Relaxed structures: CdZn2O3

Biaxial strain was applied to CdZn2O3 in the (100) plane. Positive strain is tensile. Indices refer to the conventional cell of the ordered crystal (Imm2). The atoms and the rest of the lattice relaxed, so that the only stress is the imposed one.

CdZn2O3 (Imm2), -0.75% biaxial strain in the (100) plane, relaxed in PBE (VASP):
{"group": "Imm2", "cell": {"a": 3.392, "b": 10.119, "c": 4.779}, "sites": [["Cd", "2b", 0, 0.5, 0.9959], ["O", "2a", 0, 0, 0.7937], ["O", "4d", 0, 0.3198, 0.7282], ["Zn", "4d", 0, 0.1701, 0.002]]}

CdZn2O3 (Imm2), +0.75% biaxial strain in the (100) plane, relaxed in PBE (VASP):
{"group": "Imm2", "cell": {"a": 3.341, "b": 10.272, "c": 4.851}, "sites": [["Cd", "2b", 0, 0.5, 0.9926], ["O", "2a", 0, 0, 0.7959], ["O", "4d", 0, 0.3199, 0.7321], ["Zn", "4d", 0, 0.1697, 0.9987]]}

CdZn2O3 (Imm2), +1.5% biaxial strain in the (100) plane, relaxed in PBE (VASP):
{"group": "Imm2", "cell": {"a": 3.318, "b": 10.349, "c": 4.887}, "sites": [["Cd", "2b", 0, 0.5, 0.0089], ["O", "2a", 0, 0, 0.2031], ["O", "4d", 0, 0.32, 0.2663], ["Zn", "4d", 0, 0.1696, 0.0027]]}

CdZn2O3 (Imm2), +1.5% biaxial strain in the (100) plane, other dimensions held, relaxed in PBE (VASP):
{"group": "Imm2", "cell": {"a": 3.366, "b": 10.349, "c": 4.887}, "sites": [["Cd", "2b", 0, 0.5, 0.0067], ["O", "2a", 0, 0, 0.2045], ["O", "4d", 0, 0.3201, 0.2679], ["Zn", "4d", 0, 0.1697, 0.0015]]}
